Relaxed structures: YAsS

In YAsS, one S atom in 16 was replaced by N, P or Se. All runs used one cell of 48 atoms, in which the atoms and the lattice relaxed.

YAsS (Pnma), relaxed in r2SCAN:
{"group": "Pnma", "cell": {"a": 17.024, "b": 3.81, "c": 3.848}, "sites": [["As", "4c", 0.0012, 0.75, 0.7178], ["S", "4c", 0.1871, 0.25, 0.7366], ["Y", "4c", 0.1457, 0.75, 0.2341]]}

YAsS (Pnma), relaxed in PBEsol:
{"group": "Pnma", "cell": {"a": 16.792, "b": 3.77, "c": 3.794}, "sites": [["As", "4c", 0.0008, 0.75, 0.7259], ["S", "4c", 0.187, 0.25, 0.7381], ["Y", "4c", 0.1456, 0.75, 0.2363]]}

YAsS (Pnma), relaxed in HSE06:
{"group": "Pnma", "cell": {"a": 16.92, "b": 3.812, "c": 3.846}, "sites": [["As", "4c", 0.0017, 0.75, 0.7119], ["S", "4c", 0.1869, 0.25, 0.7362], ["Y", "4c", 0.146, 0.75, 0.2336]]}

N substituting for S in YAsS (Pnma), 1 in 16, relaxed in r2SCAN:
48
Lattice="0.0017 0 -7.6737 0.0008 -7.5863 -3.8368 -17.0567 0 0.0036" pbc="T T T"
Y -13.841 -6.638 -10.589
N -11.65 -6.638 -10.492
Y -6.047 -6.638 -10.489
S -3.201 -6.638 -10.498
As -17.032 -6.638 -8.772
Y -11.079 -4.881 -8.85
As -17.052 -2.845 -8.759
S -13.875 -4.73 -8.654
S -5.347 -4.741 -8.583
Y -2.498 -4.745 -8.574
As -8.514 -6.638 -8.511
As -8.532 -2.846 -8.513
Y -14.613 -6.638 -6.759
S -11.75 -6.638 -6.751
As -8.576 -4.738 -6.842
S -11.725 -2.861 -6.765
Y -14.567 -2.821 -6.763
As -8.553 -0.946 -6.844
Y -6.066 -6.638 -6.656
S -3.216 -6.638 -6.66
Y -6.066 -2.85 -6.654
S -3.21 -2.848 -6.659
As -0.04 -4.75 -6.593
As -0.005 -0.941 -6.587
Y -11.08 -0.809 -5.013
As -17.039 -6.638 -4.905
S -13.861 -4.732 -4.853
As -17.053 -2.845 -4.922
Y -11.054 -4.802 -4.769
S -13.876 -0.96 -4.817
As -8.528 -6.638 -4.681
S -5.349 -4.743 -4.741
Y -2.505 -4.744 -4.73
As -8.533 -2.843 -4.676
S -5.348 -0.948 -4.746
Y -2.499 -0.945 -4.738
As -8.554 -4.743 -3.007
As -8.577 -0.951 -3.005
Y -14.568 -2.868 -2.926
S -11.726 -2.829 -2.928
As -0.006 -4.749 -2.75
Y -6.067 -2.839 -2.817
S -3.211 -2.841 -2.822
As -0.041 -0.94 -2.756
S -13.862 -0.958 -1.017
Y -11.055 -0.888 -0.932
S -5.35 -0.947 -0.904
Y -2.506 -0.946 -0.893

N substituting for S in YAsS (Pnma), 1 in 16, relaxed in PBEsol:
48
Lattice="-0.0097 0 -7.543 -0.0049 -7.5067 -3.7715 -16.8311 0 -0.0217" pbc="T T T"
Y -13.685 -6.568 -10.414
N -11.492 -6.568 -10.383
Y -5.988 -6.568 -10.334
S -3.176 -6.568 -10.348
Y -10.932 -4.807 -8.677
As -0.045 -6.568 -8.561
S -13.701 -4.681 -8.507
S -5.291 -4.691 -8.458
Y -2.481 -4.695 -8.464
As -0.025 -2.816 -8.543
As -8.424 -6.568 -8.409
As -8.452 -2.817 -8.41
As -8.472 -4.69 -6.699
S -11.575 -2.845 -6.651
As -8.438 -0.936 -6.702
Y -14.419 -6.568 -6.644
S -11.602 -6.568 -6.646
Y -6.006 -6.568 -6.566
S -3.19 -6.568 -6.576
As -16.837 -4.701 -6.567
Y -14.378 -2.793 -6.648
Y -6.006 -2.821 -6.564
S -3.176 -2.819 -6.573
As -16.79 -0.919 -6.564
Y -10.928 -0.823 -4.906
As -0.06 -6.568 -4.769
S -13.694 -4.682 -4.781
As -0.02 -2.814 -4.772
Y -10.92 -4.78 -4.661
S -5.288 -4.691 -4.683
Y -2.482 -4.694 -4.682
S -13.696 -0.949 -4.736
S -5.286 -0.939 -4.687
Y -2.476 -0.935 -4.693
As -8.422 -6.568 -4.641
As -8.447 -2.813 -4.638
As -8.433 -4.694 -2.93
Y -14.373 -2.837 -2.876
S -11.57 -2.785 -2.879
As -8.467 -0.94 -2.927
As -16.785 -4.711 -2.792
Y -6.001 -2.809 -2.792
S -3.171 -2.811 -2.802
As -16.833 -0.929 -2.796
S -13.689 -0.948 -1.009
S -5.283 -0.939 -0.912
Y -2.477 -0.936 -0.911
Y -10.915 -0.85 -0.889

N substituting for S in YAsS (Pnma), 1 in 16, relaxed in HSE06:
48
Lattice="0.0034 0 -7.6835 0.0017 -7.5515 -3.8418 -16.9669 0 0.0076" pbc="T T T"
Y -13.773 -6.608 -10.605
N -11.588 -6.608 -10.501
Y -6.007 -6.608 -10.495
S -3.179 -6.608 -10.504
Y -11.028 -4.862 -8.873
As -16.899 -6.608 -8.8
As -16.935 -2.827 -8.782
S -13.807 -4.706 -8.672
S -5.32 -4.72 -8.586
Y -2.489 -4.722 -8.579
As -8.45 -6.608 -8.5
As -8.468 -2.834 -8.502
As -8.55 -4.719 -6.869
As -8.516 -0.942 -6.871
Y -14.525 -6.608 -6.772
S -11.685 -6.608 -6.764
S -11.658 -2.85 -6.78
Y -14.481 -2.818 -6.775
Y -6.027 -6.608 -6.657
S -3.187 -6.608 -6.66
Y -6.028 -2.838 -6.655
S -3.188 -2.838 -6.66
As -0.046 -4.728 -6.585
As -0.056 -0.943 -6.575
Y -11.03 -0.801 -5.031
As -16.904 -6.608 -4.925
S -13.791 -4.709 -4.859
As -16.937 -2.837 -4.94
Y -11.001 -4.779 -4.776
S -13.809 -0.958 -4.83
As -8.465 -6.608 -4.665
S -5.323 -4.721 -4.739
Y -2.494 -4.722 -4.727
As -8.47 -2.83 -4.66
S -5.322 -0.943 -4.744
Y -2.491 -0.942 -4.738
As -8.518 -4.722 -3.029
As -8.552 -0.945 -3.027
Y -14.483 -2.846 -2.933
S -11.66 -2.814 -2.938
Y -6.03 -2.826 -2.813
S -3.19 -2.826 -2.819
As -0.057 -4.721 -2.733
As -0.048 -0.936 -2.743
S -13.793 -0.955 -1.017
Y -11.003 -0.885 -0.935
S -5.325 -0.942 -0.897
Y -2.496 -0.942 -0.885

P substituting for S in YAsS (Pnma), 1 in 16, spin-polarized, relaxed in r2SCAN:
48
Lattice="-0.0018 0 -7.7086 -0.0009 -7.6297 -3.8543 -17.0283 0 -0.004" pbc="T T T"
Y -14.614 -6.676 -10.664
P -11.534 -6.676 -10.658
Y -6.049 -6.676 -10.539
S -3.194 -6.676 -10.549
As -17.025 -6.676 -8.798
As -17.007 -2.859 -8.803
S -13.855 -4.786 -8.747
Y -10.997 -4.759 -8.725
S -5.333 -4.77 -8.623
Y -2.492 -4.769 -8.612
As -8.489 -6.676 -8.537
As -8.486 -2.862 -8.545
As -8.528 -4.771 -6.867
As -8.54 -0.96 -6.872
Y -14.542 -6.676 -6.811
S -11.703 -6.676 -6.803
Y -14.54 -2.865 -6.812
S -11.716 -2.86 -6.801
Y -6.029 -6.676 -6.682
S -3.185 -6.676 -6.694
Y -6.034 -2.864 -6.683
S -3.187 -2.863 -6.694
As -0.022 -4.769 -6.622
As -0.036 -0.957 -6.619
As -17.021 -6.676 -4.952
S -13.853 -4.786 -4.855
Y -10.996 -4.761 -4.897
As -17.006 -2.863 -4.949
Y -10.996 -0.963 -4.87
S -13.854 -0.936 -4.893
S -5.331 -4.77 -4.764
Y -2.489 -4.769 -4.756
S -5.332 -0.952 -4.769
Y -2.491 -0.954 -4.758
As -8.491 -6.676 -4.7
As -8.485 -2.86 -4.691
As -8.539 -4.762 -3.018
Y -14.539 -2.857 -2.958
As -8.528 -0.952 -3.012
S -11.715 -2.862 -2.947
As -0.035 -4.765 -2.765
Y -6.033 -2.858 -2.829
S -3.186 -2.859 -2.84
As -0.021 -0.953 -2.768
Y -10.995 -0.962 -1.043
S -13.853 -0.936 -1.001
S -5.33 -0.952 -0.909
Y -2.489 -0.954 -0.902

P substituting for S in YAsS (Pnma), 1 in 16, spin-polarized, relaxed in PBEsol:
48
Lattice="-0.0011 0 -7.6023 -0.0006 -7.55 -3.8012 -16.7782 0 -0.0025" pbc="T T T"
Y -14.359 -6.606 -10.508
P -11.388 -6.606 -10.504
Y -5.963 -6.606 -10.401
S -3.144 -6.606 -10.409
As -16.772 -6.606 -8.647
S -13.653 -4.731 -8.613
Y -10.837 -4.712 -8.598
As -16.766 -2.83 -8.649
S -5.256 -4.721 -8.51
Y -2.45 -4.719 -8.502
As -8.371 -2.833 -8.457
As -8.38 -6.606 -8.448
Y -14.333 -6.606 -6.708
S -11.529 -6.606 -6.702
As -8.394 -4.719 -6.741
Y -14.33 -2.834 -6.708
S -11.54 -2.826 -6.701
As -8.409 -0.949 -6.746
Y -5.942 -6.606 -6.598
S -3.135 -6.606 -6.607
As -0.014 -4.718 -6.561
Y -5.946 -2.834 -6.599
S -3.138 -2.834 -6.607
As -0.018 -0.945 -6.559
As -16.773 -6.606 -4.85
S -13.653 -4.731 -4.788
Y -10.836 -4.713 -4.818
As -16.765 -2.832 -4.848
Y -10.836 -0.951 -4.797
S -13.653 -0.932 -4.812
As -8.38 -6.606 -4.666
S -5.255 -4.721 -4.702
Y -2.448 -4.719 -4.698
As -8.37 -2.83 -4.655
S -5.256 -0.941 -4.709
Y -2.449 -0.943 -4.701
As -8.408 -4.714 -2.945
Y -14.329 -2.829 -2.907
S -11.539 -2.836 -2.9
As -8.394 -0.943 -2.939
As -0.017 -4.718 -2.758
Y -5.946 -2.829 -2.798
S -3.137 -2.829 -2.806
As -0.014 -0.944 -2.76
S -13.653 -0.932 -0.987
Y -10.836 -0.95 -1.017
S -5.255 -0.941 -0.901
Y -2.448 -0.943 -0.897

Se substituting for S in YAsS (Pnma), 1 in 16, relaxed in r2SCAN:
48
Lattice="-0.0004 0 -7.7072 -0.0002 -7.6299 -3.8536 -17.0544 0 -0.0009" pbc="T T T"
Y -14.639 -6.676 -10.661
Se -11.74 -6.676 -10.649
Y -6.038 -6.676 -10.538
S -3.194 -6.676 -10.548
As -17.051 -6.676 -8.789
As -17.041 -2.861 -8.794
S -13.871 -4.766 -8.718
Y -10.995 -4.745 -8.7
S -5.335 -4.769 -8.62
Y -2.49 -4.768 -8.61
As -8.497 -6.676 -8.541
As -8.492 -2.861 -8.544
As -8.534 -4.768 -6.871
As -8.54 -0.955 -6.872
Y -14.567 -6.676 -6.805
S -11.709 -6.676 -6.794
Y -14.577 -2.861 -6.804
S -11.717 -2.85 -6.795
Y -6.033 -6.676 -6.683
S -3.191 -6.676 -6.694
Y -6.032 -2.859 -6.684
S -3.192 -2.861 -6.694
As -0.027 -4.768 -6.622
As -0.037 -0.957 -6.618
As -17.046 -6.676 -4.948
S -13.87 -4.766 -4.872
Y -10.993 -4.746 -4.908
As -17.041 -2.862 -4.941
S -13.871 -0.956 -4.864
S -5.333 -4.768 -4.768
Y -2.487 -4.768 -4.758
Y -10.995 -0.978 -4.847
S -5.334 -0.954 -4.767
Y -2.49 -0.954 -4.757
As -8.493 -6.676 -4.69
As -8.492 -2.861 -4.69
As -8.539 -4.767 -3.018
Y -14.576 -2.861 -2.951
As -8.534 -0.954 -3.017
S -11.717 -2.872 -2.941
As -0.037 -4.766 -2.764
Y -6.032 -2.863 -2.83
S -3.191 -2.861 -2.841
As -0.027 -0.954 -2.768
Y -10.993 -0.977 -1.054
S -13.869 -0.957 -1.018
S -5.333 -0.954 -0.914
Y -2.487 -0.954 -0.905

Se substituting for S in YAsS (Pnma), 1 in 16, relaxed in PBEsol:
48
Lattice="0.0001 0 -7.6004 0 -7.5502 -3.8002 -16.8288 0 0.0002" pbc="T T T"
Y -14.449 -6.606 -10.505
Se -11.586 -6.606 -10.496
Y -5.962 -6.606 -10.399
S -3.151 -6.606 -10.406
As -0.005 -6.606 -8.637
S -13.686 -4.718 -8.594
Y -10.844 -4.694 -8.571
As -16.822 -2.831 -8.642
As -8.394 -6.606 -8.456
S -5.265 -4.719 -8.505
Y -2.456 -4.718 -8.497
As -8.386 -2.831 -8.458
Y -14.375 -6.606 -6.703
S -11.553 -6.606 -6.695
As -8.41 -4.719 -6.742
Y -14.385 -2.831 -6.703
S -11.562 -2.818 -6.696
As -8.419 -0.945 -6.743
Y -5.956 -6.606 -6.597
S -3.147 -6.606 -6.605
As -0.018 -4.718 -6.559
Y -5.955 -2.829 -6.598
S -3.147 -2.831 -6.605
As -0.03 -0.947 -6.555
As 0 -6.606 -4.849
S -13.685 -4.718 -4.798
Y -10.843 -4.695 -4.833
As -16.822 -2.832 -4.842
Y -10.844 -0.968 -4.771
S -13.686 -0.945 -4.794
As -8.392 -6.606 -4.658
S -5.264 -4.719 -4.706
Y -2.454 -4.719 -4.699
As -8.386 -2.831 -4.657
S -5.265 -0.943 -4.705
Y -2.456 -0.944 -4.697
As -8.419 -4.717 -2.942
Y -14.385 -2.831 -2.902
S -11.562 -2.845 -2.895
As -8.41 -0.944 -2.942
As -0.03 -4.715 -2.755
Y -5.955 -2.834 -2.798
S -3.148 -2.831 -2.805
As -0.018 -0.944 -2.759
Y -10.843 -0.968 -1.033
S -13.685 -0.945 -0.998
S -5.264 -0.944 -0.905
Y -2.454 -0.944 -0.899

Se substituting for S in YAsS (Pnma), 1 in 16, relaxed in HSE06:
48
Lattice="0.0001 0 -7.7054 0.0001 -7.6328 -3.8527 -16.956 0 0.0003" pbc="T T T"
Y -14.551 -6.679 -10.662
Se -11.668 -6.679 -10.65
Y -6 -6.679 -10.532
S -3.173 -6.679 -10.541
As -16.944 -6.679 -8.811
As -16.932 -2.861 -8.816
S -13.793 -4.768 -8.72
Y -10.935 -4.746 -8.7
S -5.307 -4.771 -8.614
Y -2.481 -4.77 -8.603
As -8.439 -6.679 -8.517
As -8.434 -2.862 -8.519
As -8.492 -4.77 -6.891
As -8.5 -0.955 -6.891
Y -14.476 -6.679 -6.807
S -11.638 -6.679 -6.796
Y -14.486 -2.862 -6.806
S -11.646 -2.851 -6.796
Y -5.994 -6.679 -6.677
S -3.17 -6.679 -6.688
Y -5.993 -2.86 -6.678
S -3.17 -2.862 -6.688
As -0.036 -4.77 -6.595
As -0.046 -0.956 -6.591
As -16.938 -6.679 -4.97
As -16.932 -2.864 -4.963
S -13.791 -4.768 -4.874
Y -10.932 -4.747 -4.91
S -13.793 -0.956 -4.867
S -5.305 -4.77 -4.762
Y -2.478 -4.77 -4.752
Y -10.935 -0.979 -4.848
S -5.307 -0.954 -4.761
Y -2.481 -0.955 -4.751
As -8.437 -6.679 -4.667
As -8.434 -2.862 -4.667
As -8.5 -4.77 -3.039
Y -14.486 -2.862 -2.954
As -8.492 -0.955 -3.038
S -11.646 -2.874 -2.944
Y -5.993 -2.865 -2.825
S -3.17 -2.862 -2.835
As -0.046 -4.768 -2.738
As -0.036 -0.955 -2.742
Y -10.933 -0.978 -1.057
S -13.791 -0.957 -1.022
S -5.305 -0.955 -0.91
Y -2.478 -0.954 -0.9

Se substituting for S in YAsS (Pnma), 1 in 16, relaxed in CAM-B3LYP:
48
Lattice="0.0003 0 -7.828 0.0002 -7.638 -3.914 -17.0481 0 0.0006" pbc="T T T"
Y -14.633 -6.683 -10.87
Se -11.736 -6.683 -10.854
Y -6.037 -6.683 -10.662
S -3.197 -6.683 -10.673
As -17.03 -6.683 -8.969
As -17.021 -2.863 -8.973
S -13.862 -4.77 -8.891
Y -10.99 -4.75 -8.877
S -5.328 -4.774 -8.715
Y -2.49 -4.772 -8.702
As -8.481 -6.683 -8.635
As -8.479 -2.864 -8.638
Y -14.558 -6.683 -6.953
As -8.544 -4.772 -7.018
Y -14.567 -2.865 -6.952
As -8.546 -0.956 -7.018
S -11.708 -6.683 -6.939
S -11.715 -2.855 -6.939
S -3.194 -6.683 -6.76
S -3.194 -2.864 -6.759
Y -6.032 -6.683 -6.745
As -0.04 -4.773 -6.682
Y -6.032 -2.861 -6.746
As -0.048 -0.956 -6.679
As -17.028 -6.683 -5.065
As -17.021 -2.866 -5.059
S -13.86 -4.77 -4.988
Y -10.987 -4.752 -5.025
S -13.862 -0.958 -4.977
Y -10.99 -0.978 -4.963
S -5.326 -4.773 -4.804
Y -2.487 -4.774 -4.79
S -5.328 -0.955 -4.801
Y -2.49 -0.956 -4.788
As -8.476 -6.683 -4.725
As -8.479 -2.864 -4.724
As -8.547 -4.773 -3.104
As -8.544 -0.956 -3.104
Y -14.567 -2.864 -3.038
S -11.715 -2.873 -3.025
As -0.049 -4.772 -2.765
Y -6.032 -2.867 -2.832
S -3.195 -2.865 -2.845
As -0.04 -0.956 -2.768
S -13.861 -0.959 -1.075
Y -10.988 -0.976 -1.111
S -5.326 -0.956 -0.89
Y -2.487 -0.954 -0.876
